Relaxed structures: Sc2PtCuAl4

In Sc2PtCuAl4, every Sc atom was replaced by Ti, Y or Zr. Each began in the structure of Sc2PtCuAl4, and the atoms and the lattice relaxed within its symmetry.

Sc2PtCuAl4 (Amm2), relaxed in PBEsol:
{"group": "Amm2", "cell": {"a": 6.627, "b": 4.126, "c": 9.68}, "sites": [["Al", "4c", 0.2045, 0, 0.7134], ["Al", "4c", 0.3036, 0, 0.438], ["Cu", "2b", 0.5, 0, 0.8689], ["Pt", "2a", 0, 0, 0.2824], ["Sc", "2a", 0, 0, 0.0008], ["Sc", "2b", 0.5, 0, 0.1475]]}

Sc2PtCuAl4 (Amm2), relaxed in r2SCAN+SOC:
{"group": "Amm2", "cell": {"a": 6.665, "b": 4.138, "c": 9.712}, "sites": [["Al", "4c", 0.2032, 0, 0.7149], ["Al", "4c", 0.3042, 0, 0.4367], ["Cu", "2b", 0.5, 0, 0.8681], ["Pt", "2a", 0, 0, 0.2828], ["Sc", "2a", 0, 0, 0.0013], ["Sc", "2b", 0.5, 0, 0.1469]]}

Ti2PtCuAl4 (Amm2), relaxed in PBEsol:
{"group": "Amm2", "cell": {"a": 6.385, "b": 4.019, "c": 9.551}, "sites": [["Al", "4c", 0.2096, 0, 0.7068], ["Al", "4c", 0.2995, 0, 0.4425], ["Cu", "2b", 0.5, 0, 0.8718], ["Pt", "2a", 0, 0, 0.2804], ["Ti", "2a", 0, 0, 0.0038], ["Ti", "2b", 0.5, 0, 0.1477]]}

Ti2PtCuAl4 (Amm2), relaxed in r2SCAN+SOC:
{"group": "Amm2", "cell": {"a": 6.411, "b": 4.031, "c": 9.56}, "sites": [["Al", "4c", 0.2088, 0, 0.7073], ["Al", "4c", 0.2997, 0, 0.4416], ["Cu", "2b", 0.5, 0, 0.872], ["Pt", "2a", 0, 0, 0.2802], ["Ti", "2a", 0, 0, 0.0038], ["Ti", "2b", 0.5, 0, 0.1485]]}

Y2PtCuAl4 (Amm2), relaxed in PBEsol:
{"group": "Amm2", "cell": {"a": 6.772, "b": 4.222, "c": 10.139}, "sites": [["Al", "4c", 0.1997, 0, 0.7189], ["Al", "4c", 0.306, 0, 0.4329], ["Cu", "2b", 0.5, 0, 0.8656], ["Pt", "2a", 0, 0, 0.2847], ["Y", "2a", 0, 0, 0.0026], ["Y", "2b", 0.5, 0, 0.1459]]}

Y2PtCuAl4 (Amm2), relaxed in r2SCAN+SOC:
{"group": "Amm2", "cell": {"a": 6.831, "b": 4.219, "c": 10.264}, "sites": [["Al", "4c", 0.1983, 0, 0.7234], ["Al", "4c", 0.3069, 0, 0.4287], ["Cu", "2b", 0.5, 0, 0.8641], ["Pt", "2a", 0, 0, 0.2857], ["Y", "2a", 0, 0, 0.005], ["Y", "2b", 0.5, 0, 0.1433]]}

Zr2PtCuAl4 (Amm2), relaxed in PBEsol:
{"group": "Amm2", "cell": {"a": 6.5, "b": 4.123, "c": 9.813}, "sites": [["Al", "4c", 0.2032, 0, 0.7062], ["Al", "4c", 0.3029, 0, 0.4429], ["Cu", "2b", 0.5, 0, 0.8676], ["Pt", "2a", 0, 0, 0.2847], ["Zr", "2a", 0, 0, 0.002], ["Zr", "2b", 0.5, 0, 0.1497]]}

Zr2PtCuAl4 (Amm2), relaxed in r2SCAN+SOC:
{"group": "Amm2", "cell": {"a": 6.538, "b": 4.135, "c": 9.848}, "sites": [["Al", "4c", 0.2018, 0, 0.7066], ["Al", "4c", 0.3033, 0, 0.4422], ["Cu", "2b", 0.5, 0, 0.8667], ["Pt", "2a", 0, 0, 0.2857], ["Zr", "2a", 0, 0, 0.0028], ["Zr", "2b", 0.5, 0, 0.1495]]}

Y2PtCuAl4 (Amm2), held on the lattice of Sc2PtCuAl4, relaxed in r2SCAN:
{"group": "Amm2", "cell": {"a": 6.663, "b": 4.142, "c": 9.718}, "sites": [["Al", "4c", 0.201, 0, 0.7153], ["Al", "4c", 0.3072, 0, 0.4365], ["Cu", "2b", 0.5, 0, 0.866], ["Pt", "2a", 0, 0, 0.2844], ["Y", "2a", 0, 0, 0.9998], ["Y", "2b", 0.5, 0, 0.1484]]}

Y2PtCuAl4 (Amm2), held on the lattice of Sc2PtCuAl4, relaxed in PBEsol:
{"group": "Amm2", "cell": {"a": 6.627, "b": 4.126, "c": 9.68}, "sites": [["Al", "4c", 0.2019, 0, 0.7138], ["Al", "4c", 0.3067, 0, 0.4379], ["Cu", "2b", 0.5, 0, 0.8665], ["Pt", "2a", 0, 0, 0.2841], ["Y", "2a", 0, 0, 0.9991], ["Y", "2b", 0.5, 0, 0.1492]]}

Y2PtCuAl4 (Amm2), held on the lattice of Sc2PtCuAl4, relaxed in r2SCAN+SOC:
{"group": "Amm2", "cell": {"a": 6.665, "b": 4.138, "c": 9.712}, "sites": [["Al", "4c", 0.2008, 0, 0.7155], ["Al", "4c", 0.3072, 0, 0.4363], ["Cu", "2b", 0.5, 0, 0.8659], ["Pt", "2a", 0, 0, 0.2845], ["Y", "2a", 0, 0, 0.9999], ["Y", "2b", 0.5, 0, 0.1484]]}
